Crystal record: Ca2La3Ir2 (C2/m)

The starting structure is a calculated one from the Alexandria database (agm005555449).

VASP relaxed the cell in r2SCAN, with PBE PAW potentials (Ca_sv, La, Ir), a 450 eV cutoff, Gaussian smearing of 0.1 eV. That geometry also served for TASK (VASP). A copy was also relaxed with PBEsol (VASP) and the machine-learned potential SevenNet-0.

Computing times, on virtual CPUs of a shared Intel Xeon server
Method | k-points | One run
r2SCAN (VASP) | 9×9×9 | not given
r2SCAN (GPAW) | 9×9×9 | 4.4 h on 8 CPUs
PBEsol (VASP) | 9×9×9 | not given
TASK (VASP) | 9×9×9 | not given
SevenNet-0 | n/a | under 1 s on 1 CPU
One run is the wall time to compute the 7-atom cell from scratch, at fixed geometry with those k-points, plus any analysis of its bands, orbitals and charges, which differs between methods.

TASK is a meta-GGA for band gaps, whose exchange depends strongly on the kinetic energy density, with LDA correlation. The density of states is a broadened average over interpolated bands, and can be 20% or more from the value at the Fermi level itself.

{"space_group": "C2/m (No. 12)", "abc_angstrom": [12.899, 3.988, 9.42], "angles": [90, 118.58, 90], "sites": [["Ca", "4i", 0.3215, 0, 0.1936], ["La", "2a", 0, 0, 0], ["La", "4i", 0.1182, 0, 0.4304], ["Ir", "4i", 0.6694, 0, 0.2507]]}

At 0 K, SevenNet-0 finds no imaginary vibration in a supercell of 56 atoms.

Property | Method and value
Formation energy (eV/atom) | r2SCAN gives −0.541, PBEsol gives −0.433, SevenNet-0 gives −0.512
Volume per atom (Å³) | r2SCAN gives 30.40, PBEsol gives 28.77, SevenNet-0 gives 30.48
Bulk modulus (GPa) | SevenNet-0 gives 36
Density of states at E_F (states/eV per atom) | r2SCAN gives 0.76, PBEsol gives 0.77, TASK gives 0.68

It has no band gap in r2SCAN.